Relaxed structures: Ba2SrTi3O9

Biaxial strain was applied to Ba2SrTi3O9 in the (001) plane. Positive strain is tensile. The atoms and the rest of the lattice relaxed, so that the only stress is the imposed one.

Ba2SrTi3O9 (P4mm), relaxed in PBEsol (VASP):
{"group": "P4mm", "cell": {"a": 3.939, "c": 11.963}, "sites": [["Ba", "1b", 0.5, 0.5, 0.5244], ["Ba", "1b", 0.5, 0.5, 0.8623], ["O", "1a", 0, 0, 0.1882], ["O", "1a", 0, 0, 0.5168], ["O", "1a", 0, 0, 0.854], ["O", "2c", 0, 0.5, 0.0272], ["O", "2c", 0, 0.5, 0.3485], ["O", "2c", 0, 0.5, 0.6881], ["Sr", "1b", 0.5, 0.5, 0.195], ["Ti", "1a", 0, 0, 0.0347], ["Ti", "1a", 0, 0, 0.3595], ["Ti", "1a", 0, 0, 0.6975]]}

Ba2SrTi3O9 (P4mm), +0.8% biaxial strain in the (001) plane, relaxed in PBEsol (VASP):
{"group": "P4mm", "cell": {"a": 3.968, "c": 11.866}, "sites": [["Ba", "1b", 0.5, 0.5, 0.5239], ["Ba", "1b", 0.5, 0.5, 0.8616], ["O", "1a", 0, 0, 0.1886], ["O", "1a", 0, 0, 0.5181], ["O", "1a", 0, 0, 0.8549], ["O", "2c", 0, 0.5, 0.0277], ["O", "2c", 0, 0.5, 0.3492], ["O", "2c", 0, 0.5, 0.6886], ["Sr", "1b", 0.5, 0.5, 0.194], ["Ti", "1a", 0, 0, 0.0332], ["Ti", "1a", 0, 0, 0.3586], ["Ti", "1a", 0, 0, 0.6962]]}

Ba2SrTi3O9 (P4mm), +1.6% biaxial strain in the (001) plane, relaxed in PBEsol (VASP):
{"group": "P4mm", "cell": {"a": 4.0, "c": 11.782}, "sites": [["Ba", "1b", 0.5, 0.5, 0.5235], ["Ba", "1b", 0.5, 0.5, 0.861], ["O", "1a", 0, 0, 0.189], ["O", "1a", 0, 0, 0.5191], ["O", "1a", 0, 0, 0.8557], ["O", "2c", 0, 0.5, 0.0281], ["O", "2c", 0, 0.5, 0.3497], ["O", "2c", 0, 0.5, 0.6891], ["Sr", "1b", 0.5, 0.5, 0.1933], ["Ti", "1a", 0, 0, 0.0319], ["Ti", "1a", 0, 0, 0.3578], ["Ti", "1a", 0, 0, 0.695]]}

Ba2SrTi3O9 (P4mm), +2.4% biaxial strain in the (001) plane, relaxed in PBEsol (VASP):
{"group": "P4mm", "cell": {"a": 4.031, "c": 11.698}, "sites": [["Ba", "1b", 0.5, 0.5, 0.5231], ["Ba", "1b", 0.5, 0.5, 0.8604], ["O", "1a", 0, 0, 0.1895], ["O", "1a", 0, 0, 0.5203], ["O", "1a", 0, 0, 0.8566], ["O", "2c", 0, 0.5, 0.0285], ["O", "2c", 0, 0.5, 0.3504], ["O", "2c", 0, 0.5, 0.6895], ["Sr", "1b", 0.5, 0.5, 0.1924], ["Ti", "1a", 0, 0, 0.0304], ["Ti", "1a", 0, 0, 0.3568], ["Ti", "1a", 0, 0, 0.6937]]}

Ba2SrTi3O9 (P4mm), +2.4% biaxial strain in the (001) plane, other dimensions held, relaxed in PBEsol (VASP):
{"group": "P4mm", "cell": {"a": 4.031, "c": 11.988}, "sites": [["Ba", "1b", 0.5, 0.5, 0.5251], ["Ba", "1b", 0.5, 0.5, 0.8628], ["O", "1a", 0, 0, 0.1874], ["O", "1a", 0, 0, 0.5155], ["O", "1a", 0, 0, 0.8527], ["O", "2c", 0, 0.5, 0.027], ["O", "2c", 0, 0.5, 0.3484], ["O", "2c", 0, 0.5, 0.688], ["Sr", "1b", 0.5, 0.5, 0.1961], ["Ti", "1a", 0, 0, 0.0354], ["Ti", "1a", 0, 0, 0.3601], ["Ti", "1a", 0, 0, 0.6982]]}
